Relaxed structures from a DFT study of interstitial Zn in As2Se3 (C2/m)

They can include metastable forms and reference structures, such as a clean host or a free molecule. Learned potentials proposed many of the starting structures, and made any amorphous part.

A periodic cell (As20Se30Zn, charge +2), relaxed in r2SCAN+rVV10:
51
Lattice="-0.8078 0 9.4708 6.8407 -9.333 0.0162 6.8407 9.333 0.0162" pbc="T T T"
Zn 6.836 -3.732 0.053
Se 5.002 -5.583 0.326
Se 4.999 -1.875 0.327
Se 11.856 0.015 0.348
Se 5.01 1.853 0.328
Se 5.088 5.598 0.325
As 9.7 -3.732 1.407
As 2.616 -1.886 1.372
As 9.537 0.059 1.37
As 2.692 1.807 1.354
As 9.458 3.754 1.388
Se 7.056 -7.47 2.718
Se 7.037 -3.734 2.724
Se 7.054 0.005 2.707
Se 7.06 3.73 2.717
Se 7.06 7.469 2.722
Se 3.405 -3.734 3.214
Se 10.289 -1.852 3.247
Se 3.411 -0.004 3.204
Se 10.249 1.869 3.223
Se 3.454 3.718 3.229
As 8.052 -5.627 4.06
As 8.041 -1.84 4.052
As 1.165 0.011 4.076
As 7.999 1.854 4.087
As 8.023 5.599 4.112
As 4.862 5.598 5.448
As 4.832 -5.622 5.489
As 4.83 -1.844 5.489
As 11.722 0.011 5.484
As 4.877 1.857 5.467
Se 9.469 -3.73 6.322
Se 2.58 -1.853 6.283
Se 9.466 -0.002 6.323
Se 2.62 1.871 6.301
Se 9.422 3.719 6.304
Se 5.816 -7.468 6.845
Se 5.825 -3.733 6.821
Se 5.812 0.002 6.846
Se 5.814 3.729 6.839
Se 5.814 7.469 6.84
As 3.159 -3.737 8.142
As 10.232 -1.889 8.173
As 3.331 0.05 8.179
As 10.17 1.809 8.191
As 3.386 3.755 8.151
Se 7.854 -5.591 9.206
Se 7.856 -1.877 9.208
Se 1.006 0.009 9.198
Se 7.849 1.854 9.212
Se 7.764 5.597 9.214

A periodic cell (As20Se30Zn), relaxed in r2SCAN+rVV10:
51
Lattice="-0.8078 0 9.4708 6.8407 -9.333 0.0162 6.8407 9.333 0.0162" pbc="T T T"
Se 4.971 -5.576 0.21
Se 4.963 -1.882 0.212
Se 11.808 0.063 0.286
Se 4.955 1.802 0.275
Se 4.986 5.596 0.275
As 9.45 0.073 1.173
As 2.599 1.789 1.167
As 9.508 -3.732 1.281
As 2.691 -1.932 1.363
As 9.544 3.805 1.384
Se 7.052 -3.732 2.614
Se 6.997 -7.489 2.684
Se 7.009 0.027 2.682
Se 3.702 -3.731 2.942
Se 7.126 3.783 2.86
Se 7.118 7.409 2.859
Se 10.216 -1.827 3.223
Se 3.438 0.015 3.23
Se 3.373 3.692 3.203
Se 10.297 1.851 3.265
As 7.908 -5.632 3.991
As 7.907 -1.834 3.989
As 1.208 -0.002 4.097
As 8.06 1.867 4.117
As 8.301 5.599 4.242
Zn 3.747 5.599 4.67
As 4.676 -5.608 5.326
As 4.684 -1.864 5.341
As 11.639 -0.026 5.439
As 4.803 1.894 5.435
As 5.987 5.594 5.538
Se 2.443 -1.845 6.21
Se 9.284 3.711 6.23
Se 9.396 -0.052 6.277
Se 2.551 1.919 6.253
Se 9.068 -3.733 6.532
Se 5.702 -7.439 6.728
Se 5.612 -3.731 6.741
Se 5.7 -0.027 6.745
Se 5.856 3.628 6.965
Se 5.851 7.561 6.961
As 3.264 -3.734 8.108
As 10.094 -1.955 8.076
As 3.241 3.818 8.066
As 3.307 0.04 8.17
As 10.155 1.824 8.186
Se 0.945 0.039 9.136
Se 7.796 1.821 9.147
Se 7.795 -5.595 9.193
Se 7.8 -1.866 9.196
Se 7.777 5.591 9.272

A periodic cell (As20Se30Zn, charge +1, atomic moments summing to 0.7 μB), relaxed in r2SCAN+rVV10:
51
Lattice="-0.8078 0 9.4708 6.8407 -9.333 0.0162 6.8407 9.333 0.0162" pbc="T T T"
Se 5.021 -5.586 0.228
Se 5.013 -1.877 0.229
Se 11.822 0.051 0.289
Se 4.97 1.815 0.277
Se 4.985 5.597 0.339
As 9.479 0.074 1.175
As 2.627 1.789 1.168
As 9.506 -3.733 1.253
As 2.731 -1.926 1.331
As 9.579 3.796 1.338
Se 6.971 -3.732 2.563
Se 6.983 -7.526 2.673
Se 6.992 0.061 2.67
Se 7.135 3.748 2.832
Se 7.127 7.44 2.832
Se 3.651 -3.733 3.068
Se 10.154 -1.848 3.232
Se 3.312 3.712 3.212
Se 3.448 0.03 3.271
Se 10.297 1.832 3.3
As 7.825 -5.627 3.959
As 7.823 -1.84 3.959
As 1.212 0.015 4.125
As 8.056 1.845 4.147
As 8.231 5.597 4.163
Zn 10.453 -3.735 4.685
As 4.687 -5.6 5.343
As 4.687 -1.86 5.345
As 11.614 0.033 5.375
As 4.789 1.846 5.38
As 5.858 5.596 5.521
Se 2.459 -1.86 6.25
Se 9.416 -0.069 6.306
Se 2.577 1.937 6.283
Se 9.303 3.727 6.267
Se 9.043 -3.733 6.579
Se 5.72 -7.454 6.72
Se 5.719 -0.013 6.733
Se 5.629 -3.728 6.756
Se 5.876 3.664 6.927
Se 5.875 7.527 6.919
As 3.313 -3.734 8.118
As 10.146 -1.937 8.1
As 3.335 0.021 8.15
As 3.296 3.799 8.092
As 10.184 1.844 8.163
Se 7.828 -5.634 9.157
Se 7.834 -1.832 9.154
Se 0.975 -0.006 9.161
Se 7.824 1.868 9.174
Se 7.811 5.595 9.288

A periodic cell (As20Se30Zn, charge +2), relaxed in r2SCAN+rVV10:
51
Lattice="-0.8078 0 9.4708 6.8407 -9.333 0.0162 6.8407 9.333 0.0162" pbc="T T T"
Se 4.77 -1.864 0.228
Se 5.001 -5.546 0.271
Se 11.926 0.025 0.344
Se 4.998 1.814 0.272
Se 5.084 5.575 0.329
Zn 6.926 -1.863 1.236
As 9.63 -3.751 1.326
As 9.633 0.021 1.324
As 2.659 1.844 1.255
As 9.503 3.758 1.271
As 2.484 -1.865 1.378
Se 7.102 -7.441 2.761
Se 7.105 3.705 2.758
Se 7 7.465 2.753
Se 7.034 -3.649 2.957
Se 7.031 -0.082 2.961
Se 3.417 -3.709 3.172
Se 3.416 -0.026 3.173
Se 10.372 1.873 3.195
Se 3.53 3.725 3.175
Se 10.356 -1.868 3.27
As 1.197 -0.003 4.084
As 8.037 5.601 4.098
As 8.21 -5.714 4.158
As 8.208 1.976 4.156
As 8.177 -1.868 4.298
As 4.832 -5.563 5.385
As 4.714 -1.866 5.358
As 11.668 0.061 5.376
As 4.829 1.832 5.383
As 4.831 5.542 5.363
Se 2.549 1.899 6.223
Se 9.393 3.702 6.241
Se 9.488 -3.742 6.323
Se 2.486 -1.867 6.274
Se 9.486 0.008 6.324
Se 5.812 -7.398 6.739
Se 5.811 3.662 6.74
Se 5.709 -3.703 6.771
Se 5.706 -0.028 6.77
Se 5.789 7.465 6.805
As 3.248 -3.783 8.087
As 10.451 -1.868 8.116
As 3.245 0.047 8.087
As 10.225 1.891 8.18
As 3.383 3.709 8.166
Se 7.908 -1.867 9.149
Se 7.895 -5.573 9.188
Se 0.921 0.032 9.173
Se 7.898 1.838 9.188
Se 7.764 5.563 9.189

A periodic cell (As20Se30Zn, charge +2), relaxed in r2SCAN+rVV10:
51
Lattice="-0.8078 0 9.4708 6.8407 -9.333 0.0162 6.8407 9.333 0.0162" pbc="T T T"
Se 5.158 -1.867 0.245
Se 5.046 -5.571 0.314
Se 5.045 1.838 0.317
Se 11.878 0.062 0.396
Se 5.036 5.54 0.379
As 9.495 -3.813 1.207
As 9.499 0.085 1.209
As 2.83 -1.866 1.263
As 2.765 1.839 1.345
As 9.606 3.762 1.358
Zn 11.946 -1.866 1.838
Se 6.957 -3.732 2.582
Se 6.957 -0.001 2.583
Se 7.061 -7.463 2.726
Se 7.061 3.728 2.725
Se 7.302 7.464 2.786
Se 10.208 1.815 3.235
Se 3.367 3.782 3.218
Se 3.476 -3.801 3.295
Se 3.475 0.065 3.292
Se 10.17 -1.87 3.505
As 7.752 -1.867 3.936
As 7.952 -5.55 4.019
As 7.952 1.816 4.02
As 1.248 0.106 4.144
As 8.089 5.489 4.162
As 4.86 -5.617 5.386
As 4.813 -1.866 5.392
As 11.662 -0.01 5.402
As 4.862 1.884 5.389
As 4.823 5.607 5.388
Se 2.595 -1.866 6.294
Se 2.591 1.904 6.318
Se 9.431 3.695 6.334
Se 9.438 -3.719 6.384
Se 9.437 -0.015 6.383
Se 5.829 7.466 6.71
Se 5.792 -7.467 6.784
Se 5.792 -3.754 6.756
Se 5.791 0.02 6.759
Se 5.793 3.732 6.787
As 10.142 1.965 8.042
As 3.299 3.634 8.029
As 10.177 -1.869 8.11
As 3.418 -3.713 8.189
As 3.417 -0.021 8.19
Se 7.879 -1.868 9.078
Se 7.864 -5.627 9.166
Se 1.059 -0.05 9.243
Se 7.865 1.892 9.165
Se 7.9 5.645 9.257

A periodic cell (As20Se30Zn, charge +1, atomic moments summing to 0.6 μB), relaxed in r2SCAN+rVV10:
51
Lattice="-0.8078 0 9.4708 6.8407 -9.333 0.0162 6.8407 9.333 0.0162" pbc="T T T"
Se 5.29 5.609 0.065
Se 4.977 -5.592 0.308
Se 4.978 -1.883 0.308
Se 11.762 -0.01 0.285
Se 4.924 1.878 0.275
Zn 8.399 -3.74 0.746
As 9.408 0.051 1.179
As 2.574 1.808 1.163
As 2.651 -1.869 1.33
As 9.49 3.726 1.34
As 10.519 -3.74 1.918
Se 6.967 -7.456 2.707
Se 6.97 -0.016 2.706
Se 7.029 3.758 2.723
Se 7.022 7.437 2.715
Se 7.005 -3.738 2.754
Se 3.365 0.025 3.13
Se 10.204 1.842 3.141
Se 3.412 -3.737 3.187
Se 3.425 3.604 3.345
Se 10.269 -1.75 3.351
As 1.141 -0.016 4.021
As 7.986 1.873 4.045
As 7.93 -5.672 4.104
As 7.932 -1.804 4.099
As 8.028 5.599 4.112
As 4.801 -5.594 5.402
As 4.812 -1.873 5.41
As 11.721 0.024 5.422
As 4.887 1.838 5.416
As 4.859 5.599 5.401
Se 9.425 -3.736 6.244
Se 9.451 0.014 6.231
Se 2.614 1.851 6.225
Se 2.57 -1.862 6.262
Se 9.403 3.732 6.273
Se 5.789 -3.738 6.736
Se 5.767 -7.46 6.809
Se 5.787 -0.013 6.813
Se 5.788 3.73 6.77
Se 5.788 7.469 6.765
As 3.247 3.711 8.049
As 10.092 -1.859 8.073
As 3.275 -3.737 8.172
As 3.352 -0.03 8.167
As 10.181 1.884 8.183
Se 7.704 -5.754 8.928
Se 7.708 -1.727 8.931
Se 0.972 -0.036 9.14
Se 7.799 1.892 9.159
Se 7.829 5.601 9.15

A periodic cell (As20Se30Zn, charge +1, atomic moments summing to 0.6 μB), relaxed in r2SCAN+rVV10:
51
Lattice="-0.8078 0 9.4708 6.8407 -9.333 0.0162 6.8407 9.333 0.0162" pbc="T T T"
Se 11.829 0.012 0.347
Se 4.97 -5.58 0.389
Se 4.95 -1.854 0.352
Se 5.047 1.757 0.672
Se 5.053 5.694 0.66
As 2.612 -1.87 1.345
As 9.487 0.027 1.345
As 9.428 -3.743 1.396
As 2.576 1.869 1.386
As 9.486 3.749 1.357
Se 6.962 -7.483 2.75
Se 7.022 -0.001 2.713
Se 6.996 3.732 2.723
Se 6.975 7.472 2.711
Se 6.977 -3.681 2.766
Se 3.359 -3.713 3.238
Se 10.218 -1.823 3.317
Se 3.321 -0.037 3.259
Se 10.222 1.878 3.267
Se 3.302 3.733 3.258
As 7.895 -5.591 4.108
As 7.955 -1.829 4.125
As 1.07 -0.022 4.09
As 7.976 1.887 4.074
As 7.953 5.59 4.069
As 4.723 1.811 5.292
As 4.67 5.682 5.25
As 4.793 -5.586 5.445
As 11.631 0.019 5.445
As 4.817 -1.862 5.462
Se 2.469 1.782 6.213
Se 9.292 -3.637 6.253
Se 9.401 3.746 6.339
Se 2.573 -1.841 6.392
Se 9.409 -0.003 6.423
Se 5.894 3.728 6.365
Se 5.745 7.44 6.699
Se 5.763 -7.446 6.807
Se 5.761 -3.725 6.827
Se 5.753 0.039 6.755
Zn 2.352 3.728 7.615
As 3.297 -3.746 8.22
As 10.133 -1.785 8.203
As 3.268 -0.068 8.2
As 10.167 1.902 8.237
As 4.476 3.723 8.739
Se 7.827 -1.844 9.21
Se 0.958 0.001 9.19
Se 7.822 1.878 9.231
Se 7.8 5.579 9.215
Se 7.61 -5.577 9.411

A periodic cell (As20Se30Zn, charge +2), relaxed in r2SCAN+rVV10:
51
Lattice="-0.8078 0 9.4708 6.8407 -9.333 0.0162 6.8407 9.333 0.0162" pbc="T T T"
Se 4.971 -5.582 0.439
Se 4.989 -1.849 0.358
Se 11.856 0.002 0.358
Se 5.203 1.794 0.504
Se 5.207 5.657 0.492
As 9.512 0.059 1.347
As 9.477 -3.735 1.374
As 2.648 -1.895 1.354
As 2.626 1.856 1.366
As 9.498 3.751 1.385
Se 7.078 -7.515 2.668
Se 7.093 -3.66 2.682
Se 7.052 0.029 2.705
Se 7.013 7.434 2.701
Se 6.973 3.733 2.76
Se 3.365 -3.73 3.267
Se 10.284 -1.844 3.349
Se 3.397 -0.02 3.281
Se 10.223 1.887 3.291
Se 3.353 3.73 3.256
As 7.95 -5.595 4.057
As 7.994 -1.814 4.108
As 1.129 -0.044 4.069
As 7.963 1.896 4.097
As 7.947 5.576 4.095
As 4.603 5.718 5.308
As 4.789 -5.585 5.44
As 4.797 -1.888 5.434
As 11.622 0.056 5.429
As 4.684 1.818 5.396
Se 2.402 1.722 6.217
Se 9.206 -3.57 6.252
Se 2.567 -1.874 6.401
Se 9.403 0.029 6.427
Se 9.403 3.741 6.394
Se 5.732 0.015 6.746
Se 5.72 7.463 6.682
Se 5.79 -7.433 6.795
Se 5.783 -3.734 6.806
Se 5.728 3.73 6.785
Zn 8.773 -5.604 7.451
As 3.337 -3.762 8.228
As 10.146 -1.73 8.203
As 3.286 -0.121 8.2
As 10.201 1.92 8.24
As 4.072 3.725 8.608
Se 7.847 -1.833 9.237
Se 0.982 -0.018 9.218
Se 7.864 1.863 9.223
Se 7.844 5.598 9.214
Se 7.508 -5.584 9.472

A periodic cell (As20Se30Zn), relaxed in r2SCAN+rVV10:
51
Lattice="-0.8078 0 9.4708 6.8407 -9.333 0.0162 6.8407 9.333 0.0162" pbc="T T T"
Se 4.942 -1.853 0.34
Se 11.8 0.007 0.345
Se 4.984 -5.586 0.352
Se 4.969 1.738 0.711
Se 4.976 5.729 0.697
As 2.6 -1.85 1.332
As 9.458 0.002 1.342
As 9.485 3.746 1.344
As 9.386 -3.751 1.368
As 2.537 1.891 1.359
Se 6.999 -0.009 2.726
Se 7.023 3.738 2.702
Se 6.976 7.489 2.727
Se 6.895 -7.473 2.821
Se 6.905 -3.701 2.825
Se 3.365 -3.708 3.232
Se 3.305 -0.034 3.24
Se 3.281 3.737 3.246
Se 10.174 -1.819 3.272
Se 10.217 1.866 3.258
As 7.878 -5.591 4.139
As 7.934 -1.843 4.132
As 1.071 -0.007 4.111
As 7.979 1.883 4.075
As 7.969 5.598 4.072
As 4.713 1.808 5.232
As 4.696 5.671 5.218
As 4.767 -5.589 5.452
As 4.801 -1.847 5.468
As 11.627 -0.003 5.465
Se 2.506 1.825 6.235
Se 5.914 3.735 6.22
Se 9.342 -3.679 6.26
Se 9.373 3.745 6.321
Se 2.564 -1.832 6.387
Se 9.4 -0.016 6.408
Se 5.746 7.431 6.73
Se 5.74 -7.453 6.814
Se 5.743 -3.726 6.827
Se 5.749 0.049 6.755
Zn 2.659 3.734 7.728
As 3.279 -3.735 8.22
As 10.128 -1.832 8.211
As 3.275 -0.021 8.205
As 10.129 1.887 8.237
As 4.782 3.729 8.847
Se 7.806 -1.861 9.182
Se 0.95 0.015 9.163
Se 7.788 1.886 9.238
Se 7.781 5.582 9.23
Se 7.683 -5.588 9.332

A periodic cell (As40Se60Zn, charge +2), relaxed in r2SCAN+rVV10:
101
Lattice="-13.6814 0 -0.0324 -6.0329 9.333 -9.487 -6.0329 -9.333 -9.487" pbc="T T T"
Se -13.891 0.001 -18.656
As -16.235 -0.011 -17.674
Se -11.857 -1.865 -16.258
Se -18.682 -0.008 -16.245
Se -11.834 1.853 -16.247
Se -15.445 -1.869 -15.796
Se -22.284 0 -15.829
Se -15.444 1.871 -15.807
As -10.862 -3.731 -14.895
As -17.687 -1.871 -14.877
As -10.859 -0.015 -14.885
As -17.674 1.848 -14.87
As -10.813 3.7 -14.889
As -14.115 -3.733 -13.637
As -20.969 -1.833 -13.598
As -14.11 0.02 -13.619
As -20.923 1.882 -13.602
As -14.098 3.739 -13.612
Se -9.526 -5.606 -12.656
Se -16.332 -3.734 -12.681
Se -9.525 -1.862 -12.658
Se -16.341 -0.004 -12.681
Se -9.499 1.867 -12.66
Se -16.341 3.737 -12.693
Se -9.488 5.6 -12.656
Se -13.133 -5.608 -12.227
Se -19.935 -3.734 -12.234
Se -13.137 -1.858 -12.225
Se -19.949 0.016 -12.24
Se -13.102 1.876 -12.244
Se -19.926 3.733 -12.23
Se -13.097 5.601 -12.239
As -15.528 -5.604 -10.859
As -8.9 -3.738 -10.861
As -15.53 -1.868 -10.858
As -8.742 -7.535 -10.809
As -8.741 0.059 -10.809
As -15.549 1.88 -10.815
As -8.726 3.755 -10.78
As -15.548 5.599 -10.835
As -8.724 7.44 -10.777
Se -11.069 -7.479 -9.802
Se -17.913 -5.612 -9.83
Se -11.126 -3.733 -9.797
Se -17.916 -1.858 -9.827
Se -11.069 0.011 -9.803
Se -17.894 1.868 -9.833
Se -11.064 3.741 -9.812
Se -17.895 5.602 -9.847
Se -11.063 7.461 -9.811
Zn -6.027 -3.738 -9.474
Se -14.683 -7.477 -9.199
Se -7.836 -5.606 -9.176
Se -14.624 -3.731 -9.204
Se -7.837 -1.857 -9.174
Se -14.683 0.014 -9.201
Se -7.859 1.866 -9.17
Se -14.689 3.741 -9.192
Se -7.856 5.6 -9.155
Se -14.687 7.46 -9.19
As -17.01 -7.526 -8.193
As -17.011 0.07 -8.194
As -10.202 1.883 -8.189
As -17.027 3.762 -8.224
As -10.204 5.602 -8.167
As -17.025 7.445 -8.222
As -10.223 -5.596 -8.144
As -16.844 -3.727 -8.137
As -10.222 -1.862 -8.144
Se -12.615 -5.607 -6.777
Se -5.817 -3.732 -6.763
Se -12.618 -1.856 -6.776
Se -5.803 0.019 -6.763
Se -12.652 1.877 -6.761
Se -5.825 3.736 -6.772
Se -12.655 5.601 -6.764
Se -16.224 -5.604 -6.343
Se -9.421 -3.731 -6.321
Se -16.224 -1.859 -6.345
Se -9.414 -0.001 -6.322
Se -16.253 1.869 -6.344
Se -9.412 3.736 -6.31
Se -16.262 5.601 -6.345
As -11.637 -3.731 -5.365
As -4.783 -1.829 -5.406
As -11.645 0.022 -5.385
As -4.829 1.885 -5.4
As -11.655 3.738 -5.392
As -14.889 -3.734 -4.106
As -8.065 -1.869 -4.124
As -14.888 -0.016 -4.113
As -8.073 1.847 -4.131
As -14.934 3.699 -4.107
Se -10.308 -1.868 -3.205
Se -3.465 0 -3.172
Se -10.304 1.871 -3.192
Se -7.067 -0.009 -2.755
Se -13.892 -1.868 -2.742
Se -13.915 1.849 -2.75
As -9.516 -0.015 -1.326
Se -11.86 0.002 -0.344

A periodic cell (As40Se60Zn), relaxed in r2SCAN+rVV10:
101
Lattice="-13.6814 0 -0.0324 -6.0329 9.333 -9.487 -6.0329 -9.333 -9.487" pbc="T T T"
Se -13.905 -0.01 -18.669
As -16.247 0.011 -17.711
Se -11.852 -1.872 -16.273
Se -18.711 -0.005 -16.264
Se -11.942 1.851 -16.164
Se -15.474 -1.838 -15.861
Se -22.345 -0.014 -15.792
Se -15.478 1.863 -15.808
As -10.834 -3.75 -14.922
As -17.716 -1.865 -14.919
As -17.712 1.856 -14.872
As -10.895 -0.024 -14.838
As -10.95 3.732 -14.816
As -14.138 -3.684 -13.834
As -20.959 -1.867 -13.657
As -20.992 1.861 -13.662
As -14.099 -0.008 -13.629
As -14.132 3.728 -13.632
Se -12.928 -5.601 -12.787
Se -16.344 -3.691 -12.807
Se -9.466 -5.603 -12.704
Se -9.51 -1.897 -12.674
Se -9.541 1.851 -12.677
Se -16.367 3.727 -12.684
Se -9.543 5.603 -12.676
Se -16.327 -0.058 -12.64
Se -19.921 -3.728 -12.275
Se -13.09 -1.904 -12.342
Se -19.97 0.003 -12.288
Se -13.116 1.86 -12.257
Se -19.988 3.728 -12.286
Se -13.118 5.596 -12.254
Zn -16.186 -5.599 -11.309
As -8.716 -7.477 -10.822
As -8.716 -3.735 -10.821
As -15.573 -1.853 -10.826
As -8.742 -0.016 -10.831
As -15.561 1.871 -10.823
As -8.749 3.725 -10.826
As -15.565 5.583 -10.824
As -8.743 7.468 -10.829
As -14.091 -5.606 -10.143
Se -11.05 -7.462 -9.875
Se -11.051 -3.75 -9.876
Se -17.897 -1.875 -9.881
Se -11.081 -0.015 -9.854
Se -11.083 7.474 -9.852
Se -17.911 1.865 -9.845
Se -11.087 3.729 -9.842
Se -17.915 5.595 -9.845
Se -18.032 -5.599 -9.745
Se -7.874 -1.866 -9.181
Se -14.706 -0.01 -9.208
Se -7.876 1.857 -9.206
Se -14.665 3.731 -9.238
Se -7.876 5.598 -9.207
Se -14.707 7.468 -9.209
Se -7.897 -5.605 -9.144
Se -14.689 -7.593 -8.845
Se -14.693 -3.619 -8.842
As -17.132 -7.432 -8.198
As -10.215 -5.603 -8.217
As -17.138 -3.769 -8.199
As -10.216 -1.881 -8.224
As -17.045 0.001 -8.208
As -10.215 1.851 -8.234
As -17.033 3.734 -8.239
As -10.213 5.611 -8.234
As -17.046 7.469 -8.213
Se -5.772 3.733 -6.864
Se -12.678 -1.869 -6.774
Se -5.818 0.005 -6.781
Se -12.665 1.863 -6.787
Se -12.663 5.6 -6.789
Se -12.715 -5.604 -6.686
Se -5.913 -3.72 -6.672
Se -9.444 -0.034 -6.374
Se -16.241 1.862 -6.39
Se -9.411 3.731 -6.376
Se -16.245 5.604 -6.393
Se -16.368 -5.605 -6.324
Se -9.444 -3.738 -6.32
Se -16.309 -1.857 -6.295
As -11.677 -3.732 -5.385
As -11.684 -0.01 -5.428
As -4.798 1.883 -5.436
As -11.645 3.73 -5.417
As -4.86 -1.848 -5.346
As -8.102 1.812 -4.347
As -14.962 -3.734 -4.176
As -14.93 -0.009 -4.175
As -8.067 -1.866 -4.14
As -14.868 3.731 -4.147
Se -10.31 1.818 -3.317
Se -10.296 -1.819 -3.155
Se -3.479 0.023 -3.189
Se -7.058 0.028 -2.853
Se -13.941 -1.88 -2.803
Se -13.892 1.855 -2.79
As -9.543 -0.022 -1.343
Se -11.867 0.008 -0.397

A periodic cell (As40Se60Zn, charge +1, atomic moments summing to 0.6 μB), relaxed in r2SCAN+rVV10:
101
Lattice="-13.6814 0 -0.0324 -6.0329 9.333 -9.487 -6.0329 -9.333 -9.487" pbc="T T T"
Se -13.896 -0.007 -18.669
As -16.246 0.014 -17.712
Se -11.855 -1.881 -16.265
Se -18.713 -0.004 -16.294
Se -11.872 1.841 -16.208
Se -15.474 -1.85 -15.836
Se -22.327 -0.02 -15.797
Se -15.481 1.863 -15.8
As -10.839 -3.75 -14.912
As -17.735 -1.869 -14.941
As -17.724 1.856 -14.9
As -10.873 -0.038 -14.842
As -10.91 3.73 -14.808
As -14.157 -3.692 -13.803
As -20.946 -1.871 -13.628
As -14.114 -0.003 -13.621
As -20.975 1.856 -13.632
As -14.127 3.724 -13.616
Se -16.388 -3.664 -12.823
Se -12.955 -5.616 -12.675
Se -9.472 -5.604 -12.693
Se -9.506 -1.898 -12.674
Se -9.535 1.85 -12.676
Se -16.361 3.726 -12.665
Se -9.536 5.601 -12.676
Se -16.342 -0.054 -12.616
Se -13.104 -1.905 -12.344
Se -19.957 -0.003 -12.261
Se -13.107 1.858 -12.254
Se -19.972 3.725 -12.263
Se -13.106 5.591 -12.25
Se -19.933 -3.733 -12.244
Zn -16.503 -5.611 -11.41
As -8.72 -7.474 -10.811
As -8.724 -3.745 -10.809
As -15.585 -1.82 -10.826
As -8.736 -0.021 -10.82
As -15.561 1.879 -10.808
As -8.738 3.721 -10.823
As -15.564 5.568 -10.808
As -8.735 7.466 -10.817
As -14.385 -5.602 -10.252
Se -11.072 -7.466 -9.854
Se -11.074 -3.758 -9.857
Se -17.909 -1.874 -9.85
Se -11.087 -0.029 -9.854
Se -17.909 1.859 -9.838
Se -11.089 3.729 -9.842
Se -17.911 5.592 -9.841
Se -11.084 7.482 -9.848
Se -18.133 -5.6 -9.673
Se -7.868 -1.871 -9.179
Se -14.7 -0.019 -9.202
Se -7.873 1.858 -9.196
Se -14.671 3.729 -9.203
Se -7.871 5.595 -9.197
Se -14.706 7.477 -9.2
Se -7.893 -5.604 -9.141
Se -14.633 -7.556 -8.878
Se -14.643 -3.652 -8.872
As -17.115 -7.452 -8.166
As -10.211 -5.602 -8.212
As -17.124 -3.75 -8.173
As -10.218 -1.881 -8.224
As -17.044 0.011 -8.195
As -10.219 1.853 -8.239
As -17.036 3.732 -8.218
As -10.214 5.603 -8.236
As -17.049 7.455 -8.198
Se -12.685 -1.877 -6.807
Se -5.813 0.007 -6.768
Se -12.686 1.853 -6.819
Se -5.789 3.727 -6.828
Se -12.682 5.603 -6.818
Se -12.712 -5.605 -6.725
Se -5.84 -3.714 -6.71
Se -9.449 -0.032 -6.361
Se -16.241 1.865 -6.375
Se -9.433 3.724 -6.378
Se -16.248 5.595 -6.378
Se -16.343 -5.605 -6.305
Se -9.45 -3.74 -6.318
Se -16.289 -1.857 -6.296
As -11.707 -0.01 -5.457
As -11.677 3.728 -5.455
As -11.69 -3.733 -5.412
As -4.796 1.88 -5.417
As -4.833 -1.834 -5.339
As -8.114 1.805 -4.303
As -14.946 -3.739 -4.15
As -14.922 -0.012 -4.152
As -8.078 -1.885 -4.128
As -14.874 3.727 -4.129
Se -10.356 1.78 -3.336
Se -3.477 0.02 -3.185
Se -10.31 -1.829 -3.131
Se -13.928 -1.878 -2.785
Se -7.07 0.014 -2.847
Se -13.903 1.856 -2.761
As -9.557 -0.062 -1.343
Se -11.875 0.004 -0.367

A periodic cell (As40Se60Zn, charge +2), relaxed in r2SCAN+rVV10:
101
Lattice="-13.6814 0 -0.0324 -6.0329 9.333 -9.487 -6.0329 -9.333 -9.487" pbc="T T T"
Se -13.877 0.012 -18.692
As -16.208 -0.004 -17.719
Se -11.833 -1.865 -16.271
Se -18.692 -0.013 -16.342
Se -11.858 1.868 -16.264
Se -15.456 -1.869 -15.858
Se -22.301 0.009 -15.885
Se -15.452 1.837 -15.837
As -17.706 -1.864 -14.964
As -17.702 1.821 -14.956
As -10.839 -3.734 -14.878
As -10.843 0.009 -14.88
As -10.87 3.747 -14.916
As -14.077 -3.744 -13.651
As -20.933 -1.87 -13.658
As -14.075 0 -13.651
As -20.946 1.887 -13.658
As -14.077 3.742 -13.642
Se -9.505 -5.605 -12.702
Se -16.321 -3.706 -12.699
Se -9.486 -1.866 -12.733
Se -16.32 -0.025 -12.702
Se -9.505 1.877 -12.703
Se -16.346 3.714 -12.682
Se -9.514 5.593 -12.639
Se -13.109 -5.612 -12.253
Se -19.949 -3.751 -12.295
Se -13.076 -1.871 -12.297
Se -19.952 0.015 -12.291
Se -19.955 3.729 -12.271
Se -13.114 5.597 -12.257
Se -13.114 1.873 -12.249
As -15.617 -5.745 -10.956
As -15.611 -1.871 -10.972
As -15.622 2.003 -10.962
As -8.685 -3.765 -10.86
As -8.682 0.026 -10.862
As -8.717 3.761 -10.852
As -8.717 -7.502 -10.848
As -15.554 5.65 -10.802
As -8.715 7.462 -10.827
Se -17.899 -1.874 -9.963
Se -17.92 -5.595 -9.889
Se -17.926 1.856 -9.892
Se -17.918 5.608 -9.862
Se -11.051 7.464 -9.859
Se -11.052 -7.447 -9.838
Se -11.025 -3.7 -9.802
Se -11.026 -0.039 -9.803
Se -11.054 3.708 -9.84
Se -7.76 -1.86 -9.287
Se -14.712 -7.489 -9.224
Se -7.835 -5.573 -9.211
Se -14.693 -3.797 -9.204
Se -14.698 0.074 -9.195
Se -7.835 1.85 -9.216
Se -14.714 3.759 -9.225
Se -7.843 5.593 -9.207
Se -14.701 7.469 -9.206
As -17.087 -3.811 -8.34
As -10.043 -1.861 -8.283
As -17.082 0.088 -8.334
As -17.032 -7.51 -8.2
As -10.151 -5.616 -8.23
As -10.154 1.89 -8.232
As -17.034 3.784 -8.205
As -10.175 5.607 -8.233
As -17.097 7.469 -8.221
Zn -14.551 -1.868 -7.79
Se -5.877 -3.732 -6.862
Se -5.885 0.01 -6.851
Se -12.66 5.613 -6.855
Se -12.643 -5.626 -6.791
Se -12.646 1.891 -6.793
Se -5.826 3.737 -6.771
Se -12.432 -1.871 -6.711
Se -16.299 -5.592 -6.398
Se -16.297 1.856 -6.403
Se -9.42 3.759 -6.351
Se -16.266 5.587 -6.402
Se -9.383 -3.787 -6.257
Se -9.385 0.054 -6.257
Se -16.323 -1.861 -6.109
As -5.04 -1.86 -5.497
As -11.671 3.782 -5.47
As -11.591 -3.855 -5.354
As -11.597 0.12 -5.357
As -4.834 1.866 -5.425
As -14.947 -3.73 -4.167
As -8.097 -1.869 -4.152
As -14.945 -0.008 -4.167
As -8.042 1.848 -4.157
As -14.913 3.707 -4.17
Se -10.325 -1.866 -3.202
Se -3.479 0.017 -3.151
Se -10.311 1.891 -3.194
Se -13.919 -1.869 -2.825
Se -7.081 -0.001 -2.772
Se -13.918 1.869 -2.786
As -9.525 -0.055 -1.314
Se -11.886 -0.012 -0.372
